Relaxed structures: SiGe

In SiGe, one Ge atom in 18 was replaced by P, S or As. All runs used one cell of 36 atoms, in which the atoms and the lattice relaxed.

SiGe (P3m1), relaxed in r2SCAN (our DFT code):
{"group": "P3m1", "cell": {"a": 3.906, "c": 6.45}, "sites": [["Ge", "1b", "1/3", "2/3", 0.437], ["Ge", "1c", "2/3", "1/3", 0.9371], ["Si", "1b", "1/3", "2/3", 0.0629], ["Si", "1c", "2/3", "1/3", 0.563]]}

P substituting for Ge in SiGe (P3m1), 1 in 18, spin-polarized, relaxed in r2SCAN (our DFT code):
{"group": "R3m", "cell": {"a": 11.725, "c": 19.172}, "sites": [["Ge", "3a", 0, 0, 0.1312], ["Ge", "3a", 0, 0, 0.4655], ["Ge", "9b", 0.1104, 0.2208, 0.6331], ["Ge", "9b", 0.1107, 0.2214, 0.2985], ["Ge", "9b", 0.1107, 0.5554, 0.6297], ["Ge", "18c", 0.0006, 0.3327, 0.4655], ["P", "3a", 0, 0, 0.7981], ["Si", "3a", 0, 0, 0.2564], ["Si", "3a", 0, 0, 0.5907], ["Si", "3a", 0, 0, 0.9209], ["Si", "9b", 0.1097, 0.2193, 0.759], ["Si", "9b", 0.1105, 0.221, 0.0889], ["Si", "9b", 0.1107, 0.2214, 0.4236], ["Si", "18c", 0.0015, 0.3341, 0.2576]]}

P substituting for Ge in SiGe (P3m1), 1 in 18, spin-polarized, relaxed in PBE (GPAW):
{"group": "R3m", "cell": {"a": 11.866, "c": 19.401}, "sites": [["Ge", "3a", 0, 0, 0.132], ["Ge", "3a", 0, 0, 0.7978], ["Ge", "9b", 0.1102, 0.2204, 0.2999], ["Ge", "9b", 0.1108, 0.2215, 0.9652], ["Ge", "9b", 0.1108, 0.5554, 0.2963], ["Ge", "18c", 0.0004, 0.3347, 0.7989], ["P", "3a", 0, 0, 0.4652], ["Si", "3a", 0, 0, 0.257], ["Si", "3a", 0, 0, 0.5869], ["Si", "3a", 0, 0, 0.923], ["Si", "9b", 0.1088, 0.2176, 0.4259], ["Si", "9b", 0.1105, 0.221, 0.7556], ["Si", "9b", 0.1108, 0.2216, 0.0902], ["Si", "18c", 0.0016, 0.3345, 0.9243]]}

S substituting for Ge in SiGe (P3m1), 1 in 18, relaxed in r2SCAN (our DFT code):
{"group": "R3m", "cell": {"a": 11.758, "c": 19.186}, "sites": [["Ge", "3a", 0, 0, 0.1331], ["Ge", "3a", 0, 0, 0.7974], ["Ge", "9b", 0.1101, 0.5551, 0.2957], ["Ge", "9b", 0.1105, 0.2211, 0.9654], ["Ge", "9b", 0.1108, 0.5554, 0.9669], ["Ge", "18c", 0.0022, 0.3342, 0.7988], ["S", "3a", 0, 0, 0.4662], ["Si", "3a", 0, 0, 0.2589], ["Si", "3a", 0, 0, 0.5892], ["Si", "3a", 0, 0, 0.9228], ["Si", "9b", 0.1036, 0.5518, 0.0919], ["Si", "9b", 0.1106, 0.2212, 0.0906], ["Si", "9b", 0.1106, 0.2212, 0.7549], ["Si", "18c", 0.002, 0.334, 0.9239]]}

S substituting for Ge in SiGe (P3m1), 1 in 18, relaxed in PBE (GPAW):
{"group": "R3m", "cell": {"a": 11.902, "c": 19.389}, "sites": [["Ge", "3a", 0, 0, 0.1331], ["Ge", "3a", 0, 0, 0.7972], ["Ge", "9b", 0.1099, 0.555, 0.2954], ["Ge", "9b", 0.1105, 0.221, 0.9654], ["Ge", "9b", 0.1109, 0.5554, 0.9671], ["Ge", "18c", 0.0025, 0.3342, 0.7986], ["S", "3a", 0, 0, 0.4664], ["Si", "3a", 0, 0, 0.2589], ["Si", "3a", 0, 0, 0.5892], ["Si", "3a", 0, 0, 0.9227], ["Si", "9b", 0.1047, 0.5524, 0.0924], ["Si", "9b", 0.1105, 0.221, 0.0906], ["Si", "9b", 0.1105, 0.221, 0.7548], ["Si", "18c", 0.0023, 0.3343, 0.9239]]}

As substituting for Ge in SiGe (P3m1), 1 in 18, relaxed in r2SCAN (our DFT code):
{"group": "R3m", "cell": {"a": 11.752, "c": 19.227}, "sites": [["As", "3a", 0, 0, 0.4649], ["Ge", "3a", 0, 0, 0.1323], ["Ge", "3a", 0, 0, 0.7981], ["Ge", "9b", 0.1099, 0.5549, 0.2974], ["Ge", "9b", 0.1108, 0.2216, 0.9652], ["Ge", "9b", 0.111, 0.222, 0.2987], ["Ge", "18c", 0.0015, 0.3345, 0.7988], ["Si", "3a", 0, 0, 0.2576], ["Si", "3a", 0, 0, 0.5918], ["Si", "3a", 0, 0, 0.9233], ["Si", "9b", 0.1069, 0.5535, 0.0906], ["Si", "9b", 0.1107, 0.2215, 0.7562], ["Si", "9b", 0.1108, 0.2215, 0.0903], ["Si", "18c", 0.0009, 0.3335, 0.924]]}

As substituting for Ge in SiGe (P3m1), 1 in 18, relaxed in PBE (GPAW):
{"group": "R3m", "cell": {"a": 11.912, "c": 19.423}, "sites": [["As", "3a", 0, 0, 0.798], ["Ge", "3a", 0, 0, 0.1316], ["Ge", "3a", 0, 0, 0.4652], ["Ge", "9b", 0.1097, 0.5549, 0.6308], ["Ge", "9b", 0.1108, 0.2216, 0.2984], ["Ge", "9b", 0.111, 0.2219, 0.6317], ["Ge", "18c", 0.0014, 0.3345, 0.1321], ["Si", "3a", 0, 0, 0.257], ["Si", "3a", 0, 0, 0.5908], ["Si", "3a", 0, 0, 0.9251], ["Si", "9b", 0.1071, 0.5536, 0.4238], ["Si", "9b", 0.1107, 0.2214, 0.0899], ["Si", "9b", 0.1108, 0.2216, 0.4237], ["Si", "18c", 0.0009, 0.3334, 0.2574]]}
